Crystal record: Mg2Sn3S4Se (Imm2)

Mg2Sn3S4Se was built from Mg2Pb3S4Se (Imm2; itself made from PbS by substitution) by replacing Pb by Sn.

How was it computed?
PBEsol: plane-wave DFT (GPAW), gave the structure
PET-OMat-S: machine-learned potential, relaxed for itself
r2SCAN+rVV10: meta-GGA DFT (VASP), at the PBEsol geometry
LDA: plane-wave DFT (VASP), relaxed for itself

Computing times, on virtual CPUs of a shared server
Method | k-points | One run
PBEsol (GPAW) | 6×6×6 | 5.3 min on 8 CPUs
LDA (VASP) | 6×6×6 | not given
r2SCAN+rVV10 (VASP) | 6×6×6 | not given
PET-OMat-S | n/a | under 1 s on 1 CPU
One run is the wall time to compute the 10-atom cell from scratch, at fixed geometry with those k-points, plus any analysis of its bands, orbitals and charges, which differs between methods.

A machine-learned potential finds that this structure, once disturbed, distorts and gains at least 14 meV per atom. The formation energy's elemental references include the S8 molecule.

What does the calculation predict?
Property | Method and value
Band gap (eV) | PBEsol gives 0.00, r2SCAN+rVV10 gives 0.16, LDA gives 0.00
Formation energy (eV/atom) | PBEsol gives −0.790, PET-OMat-S gives −0.742, LDA gives −0.858
Volume per atom (Å³) | PBEsol gives 22.02, PET-OMat-S gives 23.09, LDA gives 21.56

It has no band gap in PBEsol.

What is known of its stability?
At 0 K, PET-OMat-S finds it unstable, with imaginary vibration at the zone centre (down to 85i cm⁻¹).

Where are the atoms?
The crystal is orthorhombic (Imm2). Its primitive cell in fractional coordinates:
a, b, c = 3.896, 5.668, 10.548 Å; α, β, γ = 105.59°, 100.64°, 90°
Mg 0.2093 0.2093 0.4187
Mg 0.398 0.398 0.796
S 0.9822 0.4822 0.9643
S 0.199 0.699 0.398
S 0.8013 0.3013 0.6027
S 0.3988 0.8988 0.7975
Se 0.6162 0.1162 0.2323
Sn 0.9962 0.9962 0.9924
Sn 0.6002 0.6002 0.2005
Sn 0.7988 0.7988 0.5977